Relaxed structures: La2PTe

In La2PTe, one Te atom in 7 was replaced by S, Se or I. All runs used one cell of 28 atoms, in which the atoms and the lattice relaxed.

La2PTe (R-3m), relaxed in PBEsol (our DFT code):
{"group": "R-3m", "cell": {"a": 4.306, "c": 22.038}, "sites": [["La", "6c", 0, 0, 0.2607], ["P", "3a", 0, 0, 0], ["Te", "3b", 0, 0, 0.5]]}

La2PTe (R-3m), relaxed in vdW-DF3-opt2 (Quantum ESPRESSO):
{"group": "R-3m", "cell": {"a": 4.339, "c": 22.192}, "sites": [["La", "6c", 0, 0, 0.2609], ["P", "3a", 0, 0, 0], ["Te", "3b", 0, 0, 0.5]]}

La2PTe (R-3m), relaxed in HSE06 (our DFT code):
{"group": "R-3m", "cell": {"a": 4.351, "c": 22.285}, "sites": [["La", "6c", 0, 0, 0.2612], ["P", "3a", 0, 0, 0], ["Te", "3b", 0, 0, 0.5]]}

La2PTe (R-3m), relaxed in HSE12 (our DFT code):
{"group": "R-3m", "cell": {"a": 4.351, "c": 22.288}, "sites": [["La", "6c", 0, 0, 0.2613], ["P", "3a", 0, 0, 0], ["Te", "3b", 0, 0, 0.5]]}

S substituting for Te in La2PTe (R-3m), 1 in 7, relaxed in r2SCAN (our DFT code):
{"group": "R-3", "cell": {"a": 11.538, "c": 22.1}, "sites": [["La", "6c", 0, 0, 0.2612], ["La", "18f", 0.0447, 0.8168, 0.4085], ["La", "18f", 0.0497, 0.8098, 0.928], ["P", "3a", 0, 0, 0], ["P", "18f", 0.0441, 0.8059, 0.6671], ["S", "3b", 0, 0, 0.5], ["Te", "18f", 0.0493, 0.8106, 0.1667]]}

S substituting for Te in La2PTe (R-3m), 1 in 7, relaxed in PBEsol (our DFT code):
{"group": "R-3", "cell": {"a": 11.36, "c": 21.772}, "sites": [["La", "6c", 0, 0, 0.2392], ["La", "18f", 0.0443, 0.2276, 0.9091], ["La", "18f", 0.0498, 0.2399, 0.4275], ["P", "3b", 0, 0, 0.5], ["P", "18f", 0.0436, 0.2382, 0.1673], ["S", "3a", 0, 0, 0], ["Te", "18f", 0.0493, 0.2384, 0.6667]]}

S substituting for Te in La2PTe (R-3m), 1 in 7, relaxed in HSE06 (our DFT code):
{"group": "R-3", "cell": {"a": 11.472, "c": 22.03}, "sites": [["La", "6c", 0, 0, 0.2614], ["La", "18f", 0.0447, 0.8165, 0.4084], ["La", "18f", 0.0496, 0.8097, 0.928], ["P", "3a", 0, 0, 0], ["P", "18f", 0.0441, 0.8058, 0.6672], ["S", "3b", 0, 0, 0.5], ["Te", "18f", 0.0492, 0.8106, 0.1667]]}

S substituting for Te in La2PTe (R-3m), 1 in 7, relaxed in HSE12 (our DFT code):
{"group": "R-3", "cell": {"a": 11.473, "c": 22.033}, "sites": [["La", "6c", 0, 0, 0.2614], ["La", "18f", 0.0447, 0.8166, 0.4083], ["La", "18f", 0.0496, 0.8097, 0.928], ["P", "3a", 0, 0, 0], ["P", "18f", 0.0442, 0.8058, 0.6672], ["S", "3b", 0, 0, 0.5], ["Te", "18f", 0.0493, 0.8106, 0.1667]]}

Se substituting for Te in La2PTe (R-3m), 1 in 7, relaxed in r2SCAN (our DFT code):
{"group": "R-3", "cell": {"a": 11.55, "c": 22.195}, "sites": [["La", "6c", 0, 0, 0.2611], ["La", "18f", 0.0458, 0.8141, 0.4073], ["La", "18f", 0.0489, 0.8097, 0.9279], ["P", "3a", 0, 0, 0], ["P", "18f", 0.0453, 0.8072, 0.667], ["Se", "3b", 0, 0, 0.5], ["Te", "18f", 0.0488, 0.8101, 0.1667]]}

Se substituting for Te in La2PTe (R-3m), 1 in 7, relaxed in PBEsol (our DFT code):
{"group": "R-3", "cell": {"a": 11.37, "c": 21.874}, "sites": [["La", "6c", 0, 0, 0.2607], ["La", "18f", 0.0455, 0.814, 0.4078], ["La", "18f", 0.049, 0.8098, 0.9275], ["P", "3a", 0, 0, 0], ["P", "18f", 0.045, 0.8068, 0.6671], ["Se", "3b", 0, 0, 0.5], ["Te", "18f", 0.0487, 0.8103, 0.1667]]}

Se substituting for Te in La2PTe (R-3m), 1 in 7, relaxed in HSE06 (our DFT code):
{"group": "R-3", "cell": {"a": 11.484, "c": 22.125}, "sites": [["La", "6c", 0, 0, 0.2388], ["La", "18f", 0.0458, 0.2318, 0.9072], ["La", "18f", 0.0489, 0.2392, 0.428], ["P", "3b", 0, 0, 0.5], ["P", "18f", 0.0453, 0.2382, 0.167], ["Se", "3a", 0, 0, 0], ["Te", "18f", 0.0487, 0.2385, 0.6667]]}

Se substituting for Te in La2PTe (R-3m), 1 in 7, relaxed in HSE12 (our DFT code):
{"group": "R-3", "cell": {"a": 11.485, "c": 22.128}, "sites": [["La", "6c", 0, 0, 0.2613], ["La", "18f", 0.0458, 0.8139, 0.4072], ["La", "18f", 0.0489, 0.8097, 0.928], ["P", "3a", 0, 0, 0], ["P", "18f", 0.0453, 0.8071, 0.667], ["Se", "3b", 0, 0, 0.5], ["Te", "18f", 0.0487, 0.8102, 0.1667]]}

I substituting for Te in La2PTe (R-3m), 1 in 7, relaxed in r2SCAN (our DFT code):
{"group": "R-3", "cell": {"a": 11.555, "c": 22.48}, "sites": [["I", "3a", 0, 0, 0], ["La", "6c", 0, 0, 0.2387], ["La", "18f", 0.0474, 0.2376, 0.4278], ["La", "18f", 0.0483, 0.2433, 0.903], ["P", "3b", 0, 0, 0.5], ["P", "18f", 0.0486, 0.2379, 0.1661], ["Te", "18f", 0.0488, 0.24, 0.6667]]}

I substituting for Te in La2PTe (R-3m), 1 in 7, relaxed in PBEsol (our DFT code):
{"group": "R-3", "cell": {"a": 11.37, "c": 22.143}, "sites": [["I", "3a", 0, 0, 0], ["La", "6c", 0, 0, 0.2392], ["La", "18f", 0.0475, 0.2377, 0.4274], ["La", "18f", 0.0483, 0.2425, 0.9037], ["P", "3b", 0, 0, 0.5], ["P", "18f", 0.0484, 0.2379, 0.1661], ["Te", "18f", 0.0486, 0.2398, 0.6667]]}

I substituting for Te in La2PTe (R-3m), 1 in 7, relaxed in vdW-DF3-opt2 (Quantum ESPRESSO):
{"group": "R-3", "cell": {"a": 11.456, "c": 22.306}, "sites": [["I", "3b", 0, 0, 0.5], ["La", "6c", 0, 0, 0.261], ["La", "18f", 0.0475, 0.8098, 0.9276], ["La", "18f", 0.0483, 0.8055, 0.4034], ["P", "3a", 0, 0, 0], ["P", "18f", 0.0486, 0.8107, 0.6661], ["Te", "18f", 0.0487, 0.8088, 0.1667]]}

I substituting for Te in La2PTe (R-3m), 1 in 7, relaxed in HSE06 (our DFT code):
{"group": "R-3", "cell": {"a": 11.486, "c": 22.42}, "sites": [["I", "3b", 0, 0, 0.5], ["La", "6c", 0, 0, 0.2614], ["La", "18f", 0.0474, 0.8098, 0.9279], ["La", "18f", 0.0483, 0.805, 0.4028], ["P", "3a", 0, 0, 0], ["P", "18f", 0.0486, 0.8108, 0.666], ["Te", "18f", 0.0489, 0.8087, 0.1667]]}

I substituting for Te in La2PTe (R-3m), 1 in 7, relaxed in HSE12 (our DFT code):
{"group": "R-3", "cell": {"a": 11.486, "c": 22.425}, "sites": [["I", "3b", 0, 0, 0.5], ["La", "6c", 0, 0, 0.2615], ["La", "18f", 0.0474, 0.8098, 0.928], ["La", "18f", 0.0482, 0.805, 0.4028], ["P", "3a", 0, 0, 0], ["P", "18f", 0.0487, 0.8108, 0.666], ["Te", "18f", 0.0489, 0.8087, 0.1668]]}
